Crystal record: La4MnFeCo2Si4 (I-42m)

This crystal was built from La2MnCoSi2 (P-4m2; itself made from LaMnSi by substitution) by replacing 50% of the Mn by Fe in an ordered pattern.

Structure relaxed by PBEsol in the program VASP. Also run on that structure: r2SCAN (VASP). Relaxed separately: the machine-learned potential PET-OMat-S.

Computing times, on virtual CPUs of a shared server
Method | k-points | One run
PBEsol (VASP) | 6×6×6 | 2.5 min on 12 CPUs
r2SCAN (VASP) | 6×6×6 | 6 min on 16 CPUs
PET-OMat-S | n/a | under 1 s on 1 CPU
One run is the wall time to compute the 12-atom cell from scratch, at fixed geometry with those k-points, plus any analysis of its bands, orbitals and charges, which differs between methods.

The density of states is a broadened average over interpolated bands, and can be 20% or more from the value at the Fermi level itself. The properties listed below are for a state with no moment on Co, Fe or Mn. The formation energy's elemental references include antiferromagnetic fcc Mn.

Method | Formation energy (eV/atom) | Volume per atom (Å³) | Bulk modulus (GPa) | Density of states within 0.4 eV of E_F (states/eV per atom)
PBEsol | −0.665 | 19.17 | n/a | 0.74
PET-OMat-S | −0.615 | 20.28 | 27 | n/a
r2SCAN | n/a | n/a | n/a | 0.64

It has no band gap in PBEsol.

At 0 K, PET-OMat-S finds no imaginary vibration in a supercell of 48 atoms.

{"space_group": "I-42m (No. 121)", "abc_angstrom": [5.695, 5.695, 14.182], "angles": [90, 90, 90], "sites": [["Si", "8i", 0.2505, 0.2505, 0.42], ["Fe", "2a", 0, 0, 0], ["Mn", "2b", 0, 0, 0.5], ["Co", "4c", 0, 0.5, 0], ["La", "8i", 0.2509, 0.2509, 0.157]]}